Relaxed structures: LaIn

One point defect at a time was put into LaIn: La-on-In antisite; La vacancy. The perfect cell has 32 atoms. Its lattice was held, and the atoms relaxed.

LaIn (Pm-3m), relaxed in OFR2 (VASP):
{"group": "Pm-3m", "cell": {"a": 3.91}, "sites": [["In", "1b", 0.5, 0.5, 0.5], ["La", "1a", 0, 0, 0]]}

A neutral La-on-In antisite in LaIn (Pm-3m), 32-atom cell, relaxed in r2SCAN (our DFT code):
32
Lattice="-7.9169 7.9169 0 -7.9169 -7.9169 0 7.9169 0 7.9169" pbc="T T T"
La -7.966 -3.976 0.032
La -11.915 -0.047 0.008
La -3.995 -0.015 0.009
La -7.937 3.943 0.027
La -7.911 -0.013 0.064
La -5.552 -5.547 1.58
In -5.872 2.05 1.902
In -5.933 -2.122 1.992
In -9.9 -1.953 2.034
In -1.955 1.933 1.988
In -10.039 1.953 1.97
In -5.951 5.955 2.01
In -2.018 -1.989 2.06
La -7.831 0.083 3.868
La -7.931 3.887 3.945
La -3.975 -3.996 3.997
La -4.034 0.006 3.963
La -0.016 -0.024 3.975
La 3.949 -0.049 4.023
La -3.974 3.922 3.965
La -0.071 3.953 3.997
In -1.956 -6.001 5.932
In -5.998 -1.985 5.908
In -1.973 -1.971 5.922
In 1.894 -2.023 5.947
In 1.938 1.97 5.911
In -1.903 6.016 5.852
In -1.992 1.89 5.967
In -5.96 1.987 6.072
La -3.859 4.054 7.815
La -3.904 -3.909 7.86
La -0.046 7.845 7.914

A neutral La vacancy in LaIn (Pm-3m), 32-atom cell, relaxed in r2SCAN (our DFT code):
{"group": "Fm-3m", "cell": {"a": 15.834}, "sites": [["In", "32f", 0.1225, 0.1225, 0.1225], ["In", "32f", 0.1243, 0.1243, 0.3757], ["La", "4b", 0, 0, 0.5], ["La", "8c", 0.25, 0.25, 0.25], ["La", "24d", 0, 0.25, 0.25], ["La", "24e", 0, 0, 0.2424]]}

A neutral La vacancy in LaIn (Pm-3m), 32-atom cell, relaxed in PBEsol (our DFT code):
{"group": "Fm-3m", "cell": {"a": 15.581}, "sites": [["In", "32f", 0.1213, 0.1213, 0.1213], ["In", "32f", 0.1243, 0.1243, 0.3757], ["La", "4b", 0, 0, 0.5], ["La", "8c", 0.25, 0.25, 0.25], ["La", "24d", 0, 0.25, 0.25], ["La", "24e", 0, 0, 0.2445]]}

A neutral La vacancy in LaIn (Pm-3m), 32-atom cell, relaxed in r2SCAN+rVV10 (our DFT code):
{"group": "Fm-3m", "cell": {"a": 15.742}, "sites": [["In", "32f", 0.1218, 0.1218, 0.1218], ["In", "32f", 0.1244, 0.1244, 0.3756], ["La", "4b", 0, 0, 0.5], ["La", "8c", 0.25, 0.25, 0.25], ["La", "24d", 0, 0.25, 0.25], ["La", "24e", 0, 0, 0.2429]]}

A neutral La vacancy in LaIn (Pm-3m), 32-atom cell, relaxed in OFR2 (VASP):
{"group": "Fm-3m", "cell": {"a": 15.639}, "sites": [["In", "32f", 0.1225, 0.1225, 0.1225], ["In", "32f", 0.1243, 0.1243, 0.3757], ["La", "4b", 0, 0, 0.5], ["La", "8c", 0.25, 0.25, 0.25], ["La", "24d", 0, 0.25, 0.25], ["La", "24e", 0, 0, 0.2424]]}
